Hexagonal MnMoP2 from first principles

This crystal was built from WMoP2 (P-6m2; itself made from MoP by substitution) by replacing W by Mn.

Structure relaxed by PBE in the program GPAW. Relaxed separately: the machine-learned potential SevenNet-0.

Computing times, on virtual CPUs of a shared server
Method | k-points | One run
PBE (GPAW) | 14×14×6 | 89 s on 4 CPUs
SevenNet-0 | n/a | under 1 s on 1 CPU
One run is the wall time to compute the 4-atom cell from scratch, at fixed geometry with those k-points, plus any analysis of its bands, orbitals and charges, which differs between methods.

The density of states is a broadened average over interpolated bands, and can be 20% or more from the value at the Fermi level itself. The formation energy's elemental references include antiferromagnetic fcc Mn and orthorhombic P. The Fermi velocity is from interpolated bands, which at times puts it 10 to 20% too low. Bulk MnMoP2 was computed with parallel spins. At its relaxed geometry under PBE, the lower of two antiparallel starts ends within 15 meV per magnetic atom, so the true order is left open.

data_MnMoP2
_symmetry_space_group_name_H-M 'P-6m2'
_symmetry_Int_Tables_number 187
_cell_length_a 3.216
_cell_length_b 3.216
_cell_length_c 5.977
_cell_angle_alpha 90
_cell_angle_beta 90
_cell_angle_gamma 120
loop_
_atom_site_label
_atom_site_fract_x
_atom_site_fract_y
_atom_site_fract_z
P1 0 0 0.2707
Mo1 0.6667 0.3333 0
Mn1 0.6667 0.3333 0.5

At 0 K, SevenNet-0 finds it unstable, with imaginary vibration in a supercell of 16 atoms (down to 84i cm⁻¹).

Property | Method and value
Formation energy (eV/atom) | PBE gives −0.571, SevenNet-0 gives −0.582
Spin moment per atom (μB) | PBE gives 0.22
Volume per atom (Å³) | PBE gives 13.39, SevenNet-0 gives 12.99
Bulk modulus (GPa) | SevenNet-0 gives 151
Density of states at E_F (states/eV per atom) | PBE gives 0.54
Mean Fermi velocity (10⁵ m/s) | PBE gives 3.3

It has no band gap in PBE, and the states at the Fermi level are mainly Mn d and Mo d.